Relaxed structures: La2Ag3Cu

In La2Ag3Cu, a fraction x of the Cu atoms was replaced by Ni. Every composition used one cell of 12 atoms with 2 of these sites, and the atoms and the lattice relaxed.

La2Ag3Cu (Pmm2), relaxed in r2SCAN:
{"group": "Pmm2", "cell": {"a": 3.827, "b": 4.653, "c": 8.053}, "sites": [["Ag", "1a", 0, 0, 0.6433], ["Ag", "1b", 0, 0.5, 0.1653], ["Ag", "1b", 0, 0.5, 0.8236], ["Cu", "1a", 0, 0, 0.3179], ["La", "1c", 0.5, 0, 0.0002], ["La", "1d", 0.5, 0.5, 0.4799]]}

La2Ag3Cu (Pmm2), relaxed in PBEsol:
{"group": "Pmm2", "cell": {"a": 3.657, "b": 4.635, "c": 8.029}, "sites": [["Ag", "1c", 0.5, 0, 0.6442], ["Ag", "1d", 0.5, 0.5, 0.1645], ["Ag", "1d", 0.5, 0.5, 0.8235], ["Cu", "1c", 0.5, 0, 0.3184], ["La", "1a", 0, 0, 0.999], ["La", "1b", 0, 0.5, 0.4805]]}

La4Ag6CuNi (Fmm2), unstable to distortion according to a learned potential, relaxed in PBEsol:
{"group": "Fmm2", "cell": {"a": 7.287, "b": 9.353, "c": 15.856}, "sites": [["Ag", "4a", 0, 0, 0.4255], ["Ag", "4a", 0, 0, 0.9304], ["Ag", "8c", 0, 0.2472, 0.6675], ["Ag", "8c", 0, 0.2475, 0.8392], ["Cu", "4a", 0, 0, 0.5895], ["La", "8b", 0.25, 0.25, 0.0111], ["La", "8d", 0.2462, 0, 0.2457], ["Ni", "4a", 0, 0, 0.0973]]}

La2Ag3Ni (Pmm2), relaxed in r2SCAN:
{"group": "Pmm2", "cell": {"a": 3.77, "b": 4.725, "c": 7.912}, "sites": [["Ag", "1a", 0, 0, 0.6421], ["Ag", "1b", 0, 0.5, 0.1649], ["Ag", "1b", 0, 0.5, 0.8202], ["La", "1c", 0.5, 0, 0.0205], ["La", "1d", 0.5, 0.5, 0.4738], ["Ni", "1a", 0, 0, 0.3087]]}

La2Ag3Ni (Pmm2), relaxed in PBEsol:
{"group": "Pmm2", "cell": {"a": 3.663, "b": 4.662, "c": 7.886}, "sites": [["Ag", "1c", 0.5, 0, 0.6427], ["Ag", "1d", 0.5, 0.5, 0.1642], ["Ag", "1d", 0.5, 0.5, 0.8209], ["La", "1a", 0, 0, 0.0173], ["La", "1b", 0, 0.5, 0.4738], ["Ni", "1c", 0.5, 0, 0.3113]]}
